Relaxed structures: Hf5Fe4Al

Films of Hf5Fe4Al were cut with (110) or (101) faces. Each has the bulk's composition, and bare surfaces. Indices refer to the conventional cell of the ordered crystal (P4/mmm). On the cubic axes of the simpler crystal in which Al and Fe aren't told apart, (110) is of the type {110} and (101) is of the type {510}. The in-plane lattice was held at the bulk's, and all atoms relaxed.

The (110) surface of Hf5Fe4Al (P4/mmm), 8.8 Å film, spin-polarized, relaxed in PBEsol:
40
Lattice="16.0959 0 0 0 4.4019 0 0 0 19.6034" pbc="T T F"
Al 8.048 0 6.399
Hf 6.072 2.201 6.424
Hf 10.023 2.201 6.424
Hf 0 2.201 6.516
Hf 3.08 2.201 6.487
Hf 13.016 2.201 6.487
Fe 1.534 0 6.712
Fe 4.675 0 6.712
Fe 11.42 0 6.712
Fe 14.562 0 6.712
Al 8.048 2.201 8.625
Hf 0 0 8.711
Hf 3.108 0 8.701
Hf 6.193 0 8.658
Hf 9.903 0 8.658
Hf 12.988 0 8.701
Fe 1.577 2.201 8.679
Fe 4.734 2.201 8.666
Fe 11.361 2.201 8.666
Fe 14.519 2.201 8.679
Fe 1.577 0 10.925
Fe 4.734 0 10.937
Fe 11.361 0 10.937
Fe 14.519 0 10.925
Hf 0 2.201 10.892
Hf 3.108 2.201 10.902
Hf 6.193 2.201 10.946
Hf 9.903 2.201 10.946
Hf 12.988 2.201 10.902
Al 8.048 0 10.978
Fe 1.534 2.201 12.891
Fe 4.675 2.201 12.892
Fe 11.42 2.201 12.892
Fe 14.562 2.201 12.891
Hf 0 0 13.088
Hf 3.08 0 13.116
Hf 13.016 0 13.116
Hf 6.072 0 13.18
Hf 10.023 0 13.18
Al 8.048 2.201 13.204

The (110) surface of Hf5Fe4Al (P4/mmm), 8.8 Å film, spin-polarized, relaxed in r2SCAN (doubtful):
40
Lattice="16.1097 0 0 0 4.4711 0 0 0 19.6034" pbc="T T F"
Al 8.055 0 6.278
Hf 6.21 2.236 6.332
Hf 9.899 2.236 6.332
Fe 1.569 0 6.534
Fe 14.541 0 6.534
Hf 0 2.236 6.484
Hf 3.164 2.236 6.459
Hf 12.945 2.236 6.459
Fe 4.74 0 6.568
Fe 11.37 0 6.568
Hf 6.265 0 8.635
Hf 9.845 0 8.635
Fe 4.84 2.236 8.646
Al 8.055 2.236 8.623
Fe 11.269 2.236 8.646
Hf 0 0 8.721
Hf 3.159 0 8.698
Hf 12.951 0 8.698
Fe 1.587 2.236 8.65
Fe 14.522 2.236 8.65
Hf 0 2.236 10.882
Hf 3.159 2.236 10.906
Hf 12.951 2.236 10.906
Fe 1.587 0 10.953
Fe 4.84 0 10.958
Al 8.055 0 10.98
Fe 11.269 0 10.958
Fe 14.522 0 10.953
Hf 6.265 2.236 10.968
Hf 9.845 2.236 10.968
Fe 4.74 2.236 13.035
Fe 11.37 2.236 13.035
Hf 0 0 13.119
Hf 3.164 0 13.144
Hf 12.945 0 13.144
Fe 1.569 2.236 13.07
Fe 14.541 2.236 13.07
Hf 6.21 0 13.272
Hf 9.899 0 13.272
Al 8.055 2.236 13.325

The (101) surface of Hf5Fe4Al (P4/mmm), 12.2 Å film, spin-polarized, relaxed in PBEsol:
40
Lattice="16.3941 0 0 0 3.1126 0 0 0 24.6367" pbc="T T F"
Hf 9.77 0 6.685
Fe 1.354 1.556 6.658
Al 7.381 1.556 7.163
Hf 12.794 0 7.277
Fe 4.458 1.556 7.395
Hf 15.924 0 7.724
Hf 2.579 0 8.327
Fe 10.975 1.556 8.335
Hf 5.624 0 8.859
Fe 13.977 1.556 8.915
Hf 9.018 0 9.497
Fe 0.634 1.556 9.553
Hf 12.119 0 10.23
Fe 3.744 1.556 10.218
Hf 15.195 0 10.778
Al 6.994 1.556 10.871
Hf 1.842 0 11.367
Fe 10.312 1.556 11.4
Hf 4.824 0 11.985
Fe 13.395 1.556 12.023
Fe 0.043 1.556 12.613
Hf 8.614 0 12.651
Fe 3.126 1.556 13.237
Hf 11.596 0 13.269
Al 6.444 1.556 13.766
Hf 14.637 0 13.859
Hf 1.319 0 14.406
Fe 9.694 1.556 14.419
Hf 4.42 0 15.14
Fe 12.804 1.556 15.084
Fe 15.855 1.556 15.722
Hf 7.814 0 15.778
Hf 10.859 0 16.31
Fe 2.463 1.556 16.302
Hf 13.908 0 16.913
Fe 8.98 1.556 17.242
Hf 0.644 0 17.36
Al 6.057 1.556 17.474
Hf 3.668 0 17.951
Fe 12.084 1.556 17.978

The (101) surface of Hf5Fe4Al (P4/mmm), 12.2 Å film, spin-polarized, relaxed in r2SCAN (doubtful):
40
Lattice="16.417 0 0 0 3.1616 0 0 0 24.6367" pbc="T T F"
Hf 9.804 0 6.433
Fe 1.644 1.581 6.545
Fe 4.457 1.581 6.934
Al 7.51 1.581 7.048
Hf 12.859 0 7.177
Hf 16.016 0 7.731
Fe 10.941 1.581 8.15
Hf 2.63 0 8.412
Hf 5.715 0 8.71
Fe 14.02 1.581 8.824
Hf 9.047 0 9.349
Fe 0.708 1.581 9.543
Hf 12.125 0 10.152
Fe 3.97 1.581 10.16
Al 7.04 1.581 10.723
Hf 15.244 0 10.777
Fe 10.114 1.581 11.27
Hf 1.944 0 11.438
Hf 4.971 0 11.997
Fe 13.362 1.581 11.981
Hf 8.486 0 12.639
Fe 0.095 1.581 12.656
Hf 11.512 0 13.198
Fe 3.342 1.581 13.367
Hf 14.63 0 13.86
Al 6.416 1.581 13.914
Hf 1.332 0 14.485
Fe 9.486 1.581 14.477
Fe 12.748 1.581 15.093
Hf 4.41 0 15.287
Fe 15.853 1.581 15.812
Hf 7.742 0 15.926
Hf 10.827 0 16.225
Fe 2.516 1.581 16.486
Hf 13.857 0 16.906
Hf 0.598 0 17.46
Al 5.947 1.581 17.589
Fe 9 1.581 17.703
Fe 11.813 1.581 18.091
Hf 3.653 0 18.204
